Rb2Ba2Br3I3 (Pmmm)

Rb2Ba2Br3I3 was built from Cs2Pb2Br3I3 (Pmmm; itself made from CsPbI3 by substitution) by replacing Pb by Ba, then replacing Cs by Rb.

We optimised the atoms and lattice with plane-wave PBEsol in our DFT code, keeping the symmetry. We then ran the hybrid HSE06@PBE (GPAW) on the result. For comparison we relaxed it with the machine-learned potential MACE-MPA-0.

Computing times, on virtual CPUs of a shared Intel Xeon (Granite Rapids) server
Method | k-points | One run
PBEsol (our DFT code) | 4×4×2 | 36 s on 1 CPU
r2SCAN (our DFT code) | 4×4×2 | 2.3 min on 1 CPU
HSE06@PBE (GPAW) | 2×3×1 | not given
MACE-MPA-0 | n/a | under 1 s on 1 CPU
One run is the wall time to compute the 10-atom cell from scratch, at fixed geometry with those k-points, plus any analysis of its bands, orbitals and charges, which differs between methods.

A machine-learned potential finds that this structure, once disturbed, distorts and gains at least 94 meV per atom. Spin-orbit coupling is left out of the properties listed below, though the crystal holds I. The formation energy's elemental references include the Br2 molecule and the I2 molecule.

Property | Method and value
Band gap (eV) | PBEsol gives 3.37, HSE06@PBE gives 4.30
Formation energy (eV/atom) | PBEsol gives −1.885, MACE-MPA-0 gives −1.909
Volume per atom (Å³) | PBEsol gives 52.64, MACE-MPA-0 gives 57.61
Harmonic-mean electron mass (m_e) | PBEsol gives 0.410

In PBEsol the valence edge is mainly Br p and I p; the conduction edge is mainly Rb s, I s and Br s.

At 0 K, PBEsol finds it unstable, with imaginary vibration at the zone centre (down to 42i cm⁻¹).

The crystal is orthorhombic (Pmmm). Its primitive cell in JSON:
{"lattice_angstrom": [[6.4299, 0.0, 0.0], [0.0, 6.1408, 0.0], [0.0, 0.0, 13.3304]], "species": ["Br", "Br", "Br", "I", "I", "I", "Rb", "Rb", "Ba", "Ba"], "fractional": [[0.0, 0.5, 0.0], [0.0, 0.5, 0.5], [0.5, 0.0, 0.5], [0.0, 0.0, 0.7494], [0.5, 0.0, 0.0], [0.0, 0.0, 0.2506], [0.5, 0.5, 0.7438], [0.5, 0.5, 0.2562], [0.0, 0.0, 0.0], [0.0, 0.0, 0.5]]}